WRu2N3 (P-6m2)

WRu2N3 was modelled from WMo2N3 (P-6m2; itself made from MoN by substitution) by replacing Mo by Ru.

How was it computed?
PBEsol: plane-wave DFT (VASP), gave the structure
PET-OMat-S: machine-learned potential, relaxed for itself

Computing times, on virtual CPUs of a shared server
Method | k-points | One run
PBEsol (VASP) | 16×16×5 | 80 s on 1 CPU
rSCAN (VASP) | 16×16×5 | 3.1 min on 1 CPU
PET-OMat-S | n/a | under 1 s on 1 CPU
One run is the wall time to compute the 6-atom cell from scratch, at fixed geometry with those k-points, plus any analysis of its bands, orbitals and charges, which differs between methods.

A machine-learned potential finds that this structure, once disturbed, distorts and gains at least 312 meV per atom. The density of states is a broadened average over interpolated bands, and can be 20% or more from the value at the Fermi level itself.

Where are the atoms?
The crystal is hexagonal (P-6m2). Its primitive cell in POSCAR format:
WRu2N3
1.0
2.8831 0 0
-1.4415 2.4968 0
0 0 8.4242
N Ru W
3 2 1
Direct
0.6667 0.3333 0.8515
0.6667 0.3333 0.1485
0.6667 0.3333 0.5
0 0 0.649
0 0 0.351
0 0 0

What is known of its stability?
At 0 K, PET-OMat-S finds it unstable, with imaginary vibration at the zone centre (down to 160i cm⁻¹). In PBEsol it is unstable against its elements.

What does the calculation predict?
Property | PBEsol | PET-OMat-S
Formation energy (eV/atom) | 0.225 | 0.328
Volume per atom (Å³) | 10.11 | 10.56
Density of states at E_F (states/eV per atom) | 0.72 | n/a

It has no band gap in PBEsol, and the states at the Fermi level are mainly Ru d.